Relaxed structures: NbMoW2Ru4Co8

Hydrostatic pressure was applied to NbMoW2Ru4Co8. The atoms and the lattice relaxed at each pressure.

NbMoW2Ru4Co8 (I4mm), at 2.5 GPa, relaxed in r2SCAN (VASP):
{"group": "I4mm", "cell": {"a": 5.198, "c": 14.539}, "sites": [["Co", "4b", 0, 0.5, 0.2564], ["Co", "4b", 0, 0.5, 0.4936], ["Co", "8c", 0.246, 0.246, 0.8762], ["Mo", "2a", 0, 0, 0.755], ["Nb", "2a", 0, 0, 0.2573], ["Ru", "8c", 0.2486, 0.2486, 0.6237], ["W", "2a", 0, 0, 0.4938], ["W", "2a", 0, 0, 0.9943]]}

NbMoW2Ru4Co8 (I4mm), at 2.5 GPa, relaxed in PBEsol (GPAW):
{"group": "I4mm", "cell": {"a": 5.175, "c": 14.507}, "sites": [["Co", "4b", 0, 0.5, 0.2559], ["Co", "4b", 0, 0.5, 0.4941], ["Co", "8c", 0.2464, 0.2464, 0.876], ["Mo", "2a", 0, 0, 0.7549], ["Nb", "2a", 0, 0, 0.257], ["Ru", "8c", 0.2486, 0.2486, 0.6239], ["W", "2a", 0, 0, 0.4939], ["W", "2a", 0, 0, 0.9944]]}

NbMoW2Ru4Co8 (I4mm), at 5 GPa, relaxed in r2SCAN (VASP):
{"group": "I4mm", "cell": {"a": 5.184, "c": 14.502}, "sites": [["Co", "4b", 0, 0.5, 0.2564], ["Co", "4b", 0, 0.5, 0.4936], ["Co", "8c", 0.2461, 0.2461, 0.8762], ["Mo", "2a", 0, 0, 0.7551], ["Nb", "2a", 0, 0, 0.2573], ["Ru", "8c", 0.2486, 0.2486, 0.6238], ["W", "2a", 0, 0, 0.4937], ["W", "2a", 0, 0, 0.9942]]}

NbMoW2Ru4Co8 (I4mm), at 5 GPa, relaxed in PBEsol (GPAW):
{"group": "I4mm", "cell": {"a": 5.161, "c": 14.469}, "sites": [["Co", "4b", 0, 0.5, 0.2559], ["Co", "4b", 0, 0.5, 0.4941], ["Co", "8c", 0.2465, 0.2465, 0.876], ["Mo", "2a", 0, 0, 0.755], ["Nb", "2a", 0, 0, 0.2571], ["Ru", "8c", 0.2487, 0.2487, 0.6239], ["W", "2a", 0, 0, 0.4938], ["W", "2a", 0, 0, 0.9943]]}

NbMoW2Ru4Co8 (I4mm), at 7.5 GPa, relaxed in r2SCAN (VASP):
{"group": "I4mm", "cell": {"a": 5.17, "c": 14.466}, "sites": [["Co", "4b", 0, 0.5, 0.2565], ["Co", "4b", 0, 0.5, 0.4935], ["Co", "8c", 0.2462, 0.2462, 0.8761], ["Mo", "2a", 0, 0, 0.7551], ["Nb", "2a", 0, 0, 0.2574], ["Ru", "8c", 0.2487, 0.2487, 0.6238], ["W", "2a", 0, 0, 0.4936], ["W", "2a", 0, 0, 0.9941]]}

NbMoW2Ru4Co8 (I4mm), at 7.5 GPa, relaxed in PBEsol (GPAW):
{"group": "I4mm", "cell": {"a": 5.148, "c": 14.433}, "sites": [["Co", "4b", 0, 0.5, 0.256], ["Co", "4b", 0, 0.5, 0.494], ["Co", "8c", 0.2465, 0.2465, 0.8759], ["Mo", "2a", 0, 0, 0.7551], ["Nb", "2a", 0, 0, 0.2571], ["Ru", "8c", 0.2487, 0.2487, 0.624], ["W", "2a", 0, 0, 0.4938], ["W", "2a", 0, 0, 0.9942]]}
